Trigonal HfRh2P2 from first principles

This crystal was modelled from HfCo2P2 (P-3m1) by replacing Co by Rh.

r2SCAN: meta-GGA DFT (VASP), gave the structure
PET-OMat-S: machine-learned potential, relaxed for itself
rMS-RPBEl: meta-GGA DFT (VASP), relaxed for itself
LDA: plane-wave DFT (ABINIT), at the r2SCAN geometry

Computing times, on virtual CPUs of a shared Intel Xeon server
Method | k-points | One run
r2SCAN (VASP) | 13×13×7 | not given
LDA (ABINIT) | 13×13×7 | 7.5 min on 4 CPUs
r2SCAN+rVV10 (VASP) | 13×13×7 | not given
rMS-RPBEl (VASP) | 13×13×7 | not given
PET-OMat-S | n/a | under 1 s on 1 CPU
PBEsol+DMFT (w2dynamics) | 16×16×8 | not given
One run is the wall time to compute the 5-atom cell from scratch, at fixed geometry with those k-points, plus any analysis of its bands, orbitals and charges, which differs between methods. DMFT's k-points and times are for primitive cells, which can have fewer atoms, and one run covers its bands and all the iterations of its loop.

The formation energy's elemental references include orthorhombic P. rMS-RPBEl is a regularised meta-GGA “made simple”, meant for molecules on metals. The density of states is a broadened average over interpolated bands, and can be 20% or more from the value at the Fermi level itself.

Trigonal, P-3m1 (No. 164), with a = 3.847 Å, c = 6.039 Å
P 2d (2/3, 1/3, 0.251)
Rh 2d (1/3, 2/3, 0.352)
Hf 1a (0, 0, 0)

Method | Formation energy (eV/atom) | Volume per atom (Å³) | Bulk modulus (GPa) | Density of states at E_F (states/eV per atom)
r2SCAN | −1.057 | 15.48 | n/a | 0.43
PET-OMat-S | −0.951 | 15.73 | 178 | n/a
rMS-RPBEl | −0.943 | 15.45 | n/a | 0.46
LDA | n/a | n/a | n/a | 0.50

It has no band gap in r2SCAN, and the states at the Fermi level are mainly Rh d and Hf d. Dynamical mean-field theory (PBEsol+DMFT in w2dynamics; U = 4.5 eV and J = 0.67 eV on Rh d; a static U of 2 eV on P p) describes the paramagnet at 600 K. Such results depend on U and J, and some true Mott insulators stay metals. The paramagnet is a Fermi liquid. It has a mass enhancement of 1.1 and no large unscreened d moment.

At 0 K, PET-OMat-S finds no imaginary vibration in a supercell of 40 atoms.